Ti6CoS2 (P-62m)

The starting structure is a calculated one from the Open Quantum Materials Database.

The geometry is from r2SCAN (VASP, 450 eV cutoff) under symmetry constraints. Single-point runs followed with r2SCAN-L (VASP). Values from PBEsol (GPAW) and the machine-learned potential SevenNet-l3i5 follow a separate relaxation.

Computing times, on virtual CPUs of a shared Intel Xeon server
Method | k-points | One run
r2SCAN (VASP) | 6×6×11 | not given
r2SCAN (GPAW) | 6×6×11 | 2.9 min on 8 CPUs
PBEsol (GPAW) | 6×6×11 | 3.9 min on 2 CPUs
r2SCAN-L (VASP) | 6×6×11 | not given
SevenNet-l3i5 | n/a | under 1 s on 1 CPU
PBEsol+DMFT (w2dynamics) | 10×6×6 | not given
One run is the wall time to compute the 9-atom cell from scratch, at fixed geometry with those k-points, plus any analysis of its bands, orbitals and charges, which differs between methods. DMFT's k-points and times are for primitive cells, which can have fewer atoms, and one run covers its bands and all the iterations of its loop.

The properties listed below are for a state with no moment on Co. The formation energy's elemental references include the S8 molecule. r2SCAN-L is an orbital-free form of r2SCAN, which takes the density's Laplacian in place of the kinetic energy density. The density of states is a broadened average over interpolated bands, and can be 20% or more from the value at the Fermi level itself. The k-mesh alone can make changes of about 3% in the density of states, so its trend here is hardly resolved.

The crystal is hexagonal, P-62m (No. 189), with a = 6.729 Å, c = 3.303 Å. Its sites are S 2d (1/3, 2/3, 1/2); Ti 3f (0, 0.4180, 0), 3g (0, 0.7470, 1/2); Co 1a (0, 0, 0).

Property | Method and value
Formation energy (eV/atom) | r2SCAN gives −0.858, PBEsol gives −0.897, SevenNet-l3i5 gives −0.808
Volume per atom (Å³) | r2SCAN gives 14.39, PBEsol gives 13.98, SevenNet-l3i5 gives 14.34
Bulk modulus (GPa) | SevenNet-l3i5 gives 140
Density of states at E_F (states/eV per atom) | r2SCAN gives 0.60, PBEsol gives 0.67, r2SCAN-L gives 0.66

It has no band gap in r2SCAN, and the states at the Fermi level are mainly Ti d. Dynamical mean-field theory (PBEsol+DMFT in w2dynamics; U = 7.3 eV and J = 0.88 eV on Co d; U = 3.7 eV and J = 0.57 eV on Ti d; a static U of 3 eV on S p) describes the paramagnet at 600 K. Such results depend on U and J, and some true Mott insulators stay metals. The paramagnet is a Fermi liquid. It has a mass enhancement of 1.2 and no large unscreened d moment.

At 0 K, SevenNet-l3i5 finds no imaginary vibration in a supercell of 18 atoms.